Relaxed structures: TaNbN2

One point defect at a time was put into TaNbN2: N vacancy (next to 5 Ta); Ta vacancy (site 3 of 3). The perfect cell has 24 atoms. Its lattice was held, and the atoms relaxed.

TaNbN2 (Pm), relaxed in PBE (VASP):
{"group": "Pm", "cell": {"a": 5.236, "b": 2.917, "c": 9.069, "beta": 90.01}, "sites": [["N", "1b", 0.1073, 0.5, 0.5013], ["N", "1b", 0.1932, 0.5, 0.1954], ["N", "1b", 0.1986, 0.5, 0.804], ["N", "1b", 0.6095, 0.5, 0.9988], ["N", "1b", 0.693, 0.5, 0.3046], ["N", "1b", 0.6983, 0.5, 0.6961], ["Nb", "1a", 0.4983, 0, 0.1666], ["Nb", "1a", 0.9972, 0, 0.3336], ["Nb", "1b", 0.4992, 0.5, 0.4997], ["Ta", "1a", 0.0018, 0, 0.6669], ["Ta", "1a", 0.5029, 0, 0.833], ["Ta", "1b", 0.0006, 0.5, 0.0001]]}

A neutral N vacancy (next to 5 Ta) in TaNbN2 (Pm), 24-atom cell, relaxed in PBE (VASP):
23
Lattice="0 -5.8348 0 5.236 -2.9174 0.0004 0.0007 2.9174 9.0695" pbc="T T T"
N 2.002 -5.835 0.007
Nb 2.635 -4.377 1.516
Nb 2.635 -1.458 1.516
N 4.241 -5.835 1.749
N 4.255 -2.917 1.723
N 1.627 -5.835 2.789
N 1.632 -2.917 2.786
Nb 0.028 -4.374 3.009
Nb 0.028 -1.46 3.009
N 4.688 -2.917 4.527
N 4.693 -5.835 4.56
Nb 2.631 -2.917 4.57
Nb 2.635 0 4.59
Ta 5.227 -4.368 6.039
Ta 5.227 -1.467 6.039
N 1.532 -2.917 6.353
N 1.588 0 6.361
N 4.166 -2.917 7.246
Ta 2.594 -4.373 7.578
Ta 2.594 -1.462 7.578
Ta 5.192 -5.835 8.988
Ta 5.217 -2.917 9.022
N 2.05 0 9.06

A neutral Ta vacancy (site 3 of 3) in TaNbN2 (Pm), 24-atom cell, relaxed in PBE (VASP):
23
Lattice="0 -5.8348 0 5.236 -2.9174 0.0004 0.0007 2.9174 9.0695" pbc="T T T"
Nb 2.591 -4.376 1.51
Nb 2.593 -1.459 1.514
N 4.191 -5.848 1.76
N 4.191 -2.904 1.76
N 1.584 -5.817 2.785
N 1.584 -2.935 2.785
Nb 5.213 -4.376 2.988
Nb 5.204 -7.294 3.099
Nb 2.65 -5.796 4.546
N 4.662 -5.762 4.488
Nb 2.65 -2.956 4.546
N 4.662 -2.99 4.488
Ta 0.019 -1.459 6.05
N 1.705 -2.81 6.321
N 1.705 -0.107 6.321
N 4.192 -5.753 7.329
N 4.192 -2.999 7.329
Ta 2.556 -4.376 7.513
Ta 2.738 -1.459 7.568
Ta 5.205 -5.814 9.064
N 2.016 -2.927 9.05
Ta 5.205 -2.939 9.064
N 2.016 0.01 9.05
